Relaxed structures: Ga2Al3P4As

Films of Ga2Al3P4As with (11-20) faces were cut to different thicknesses. Each has the bulk's composition, and bare surfaces. Indices refer to the conventional cell of the ordered crystal (R3m). The in-plane lattice was held at the bulk's, and all atoms relaxed.

Ga2Al3P4As (R3m), relaxed in PBE (VASP):
{"group": "R3m", "cell": {"a": 3.925, "c": 48.077}, "sites": [["Al", "3a", 0, 0, 0.2], ["Al", "3a", 0, 0, 0.4017], ["Al", "3a", 0, 0, 0.8008], ["As", "3a", 0, 0, 0.3503], ["Ga", "3a", 0, 0, 0.5992], ["Ga", "3a", 0, 0, 0.9983], ["P", "3a", 0, 0, 0.1503], ["P", "3a", 0, 0, 0.5494], ["P", "3a", 0, 0, 0.7512], ["P", "3a", 0, 0, 0.9488]]}

The (11-20) surface of Ga2Al3P4As (R3m), 3.9 Å film, relaxed in PBE (VASP):
20
Lattice="16.1853 0 0 -0.952 6.732 0 0 0 14.9627" pbc="T T F"
As 15.068 1.209 6.147
P 1.767 3.903 6.332
P 11.254 5.181 6.337
P 4.626 6.539 6.347
P 8.421 2.481 6.35
Al 12.971 0.488 7.21
Al 6.361 1.822 7.241
Ga -0.326 3.287 7.207
Al 9.201 4.504 7.231
Ga 2.539 5.929 7.224
Al 9.677 1.138 7.731
Ga 3.015 2.563 7.739
Al 5.885 5.188 7.721
Al 12.495 3.854 7.752
Ga -0.802 6.653 7.756
P 2.243 0.537 8.631
P 11.73 1.815 8.626
P 5.102 3.173 8.616
P 7.945 5.847 8.612
As 14.592 4.575 8.816

The (11-20) surface of Ga2Al3P4As (R3m), 5.9 Å film, relaxed in PBE (VASP):
30
Lattice="16.1853 0 0 -0.952 6.732 0 0 0 16.9254" pbc="T T F"
As 15.246 0.963 6.161
P 8.561 2.35 6.345
P 1.968 3.72 6.312
P 11.367 5.04 6.335
P 4.775 6.412 6.342
Ga -0.281 3.233 6.788
Al 12.939 0.502 6.866
Al 6.347 1.865 6.902
Al 9.161 4.54 6.894
Ga 2.546 5.926 6.878
Ga 16.045 0.216 8.463
P 2.264 0.497 8.463
Al 9.355 1.499 8.463
P 11.75 1.807 8.463
Ga 2.733 2.867 8.463
P 5.132 3.183 8.463
Al 12.127 4.197 8.463
As 14.607 4.51 8.463
Al 5.565 5.562 8.463
P 7.951 5.857 8.463
Al 6.347 1.865 10.023
Al 9.161 4.54 10.032
Ga 2.546 5.926 10.048
Al 12.939 0.502 10.059
Ga -0.281 3.233 10.138
P 8.561 2.35 10.581
P 1.968 3.72 10.614
P 11.367 5.04 10.59
P 4.775 6.412 10.584
As 15.246 0.963 10.765

The (11-20) surface of Ga2Al3P4As (R3m), 7.9 Å film, relaxed in PBE (VASP):
40
Lattice="16.1853 0 0 -0.952 6.732 0 0 0 18.888" pbc="T T F"
As 15.24 0.971 6.091
P 8.551 2.354 6.343
P 1.978 3.718 6.31
P 11.369 5.036 6.332
P 4.788 6.408 6.339
Ga -0.246 3.184 6.867
Al 12.995 0.457 6.967
Al 6.38 1.823 7.021
Al 9.202 4.498 7.011
Ga 2.594 5.886 6.979
Ga 16.133 0.134 8.275
Al 9.41 1.435 8.352
Ga 2.779 2.804 8.371
Al 12.203 4.123 8.351
Al 5.622 5.493 8.364
P 2.312 0.452 8.498
P 11.782 1.759 8.507
P 5.158 3.141 8.524
As 14.659 4.463 8.505
P 7.993 5.814 8.526
As 15.135 1.097 10.383
P 8.469 2.448 10.362
P 1.836 3.818 10.39
P 11.306 5.125 10.381
P 4.682 6.507 10.364
Al 12.679 0.757 10.537
Al 6.098 2.127 10.524
Al 8.934 4.801 10.536
Ga 2.303 6.17 10.517
Ga 15.657 3.5 10.614
Al 9.678 1.132 11.878
Ga 3.07 2.52 11.909
Al 12.519 3.823 11.921
Al 5.904 5.188 11.867
Ga -0.722 6.55 12.021
P 5.264 3.042 12.549
P 8.075 5.72 12.545
P 2.454 0.352 12.578
P 11.845 1.67 12.556
As 14.764 4.337 12.797
